Crystal record: NiLiAs (F-43m)

NiLiAs was built from NiZnAs (F-43m) by replacing Zn by Li.

How was it computed?
PBEsol: plane-wave DFT (VASP), gave the structure
HSE06: hybrid DFT (VASP), relaxed for itself
PET-OMat-S: machine-learned potential, relaxed for itself
mBEEF: meta-GGA DFT (VASP), relaxed for itself

Computing times, on virtual CPUs of a shared Intel Xeon server
Method | k-points | One run
PBEsol (VASP) | 11×11×11 | not given
r2SCAN (GPAW) | 11×11×11 | 60 s on 2 CPUs
mBEEF (VASP) | 11×11×11 | not given
HSE06 (VASP) | 10×10×10 | not given
RPA@r2SCAN (VASP) | n/a | not given
PET-OMat-S | n/a | under 1 s on 1 CPU
PBEsol+DMFT (w2dynamics) | 20×20×20 | not given
One run is the wall time to compute the 3-atom cell from scratch, at fixed geometry with those k-points, plus any analysis of its bands, orbitals and charges, which differs between methods. HSE06 (VASP) takes its exact exchange from every second k-point along each axis. The RPA's time for a cell covers about twenty starts of its program, on the primitive cell and several k-meshes, which count as one run. DMFT's k-points and times are for primitive cells, which can have fewer atoms, and one run covers its bands and all the iterations of its loop.

The properties listed below are for a state with no moment on Ni. HSE06 tends to make a metal's bands too wide and its moments too large, so a GGA is often nearer to measurement. mBEEF is a meta-GGA that was fitted to molecules, solids and adsorption together. The density of states is a broadened average over interpolated bands, and can be 20% or more from the value at the Fermi level itself.

Where are the atoms?
{"space_group": "F-43m (No. 216)", "abc_angstrom": [5.491, 5.491, 5.491], "angles": [90, 90, 90], "sites": [["Ni", "4a", 0, 0, 0], ["Li", "4c", 0.25, 0.25, 0.25], ["As", "4d", 0.25, 0.25, 0.75]]}

What does the calculation predict?
Property | Method and value
Formation energy (eV/atom) | PBEsol gives −0.374, HSE06 gives −0.385, PET-OMat-S gives −0.374, mBEEF gives −0.433
Volume per atom (Å³) | PBEsol gives 13.80, HSE06 gives 13.80, PET-OMat-S gives 14.28, mBEEF gives 13.65
Bulk modulus (GPa) | PBEsol gives 96, PET-OMat-S gives 82
Density of states at E_F (states/eV per atom) | PBEsol gives 0.56, HSE06 gives 0.41, mBEEF gives 0.53
Shear modulus (GPa) | PBEsol gives 32, PET-OMat-S gives 31
Debye temperature from elasticity (K) | PBEsol gives 334, PET-OMat-S gives 329
Highest phonon at Γ (cm⁻¹) | PBEsol gives 400, PET-OMat-S gives 383

It has no band gap in PBEsol. It has none in HSE06 either. Dynamical mean-field theory (PBEsol+DMFT in w2dynamics; U = 8.5 eV and J = 0.93 eV on Ni d; a static U of 2 eV on As p) describes the paramagnet at 600 K. Such results depend on U and J, and some true Mott insulators stay metals. The paramagnet is a Fermi liquid. It has a mass enhancement of 1.3 and no large unscreened d moment.

What is known of its stability?
At 0 K, PBEsol finds no imaginary vibration at the zone centre. The RPA's numerical error is about 5 meV per atom in a crystal with a clear gap and 15 in one without, or at times three times that, so it doesn't resolve smaller differences. Its formation energies count from magnetic elements whose own energies can be 0.1 to 0.2 eV per atom off. In RPA@r2SCAN (VASP), at the PBEsol geometry and so with some strain energy, this crystal's formation energy from the elements is −0.366 eV/atom.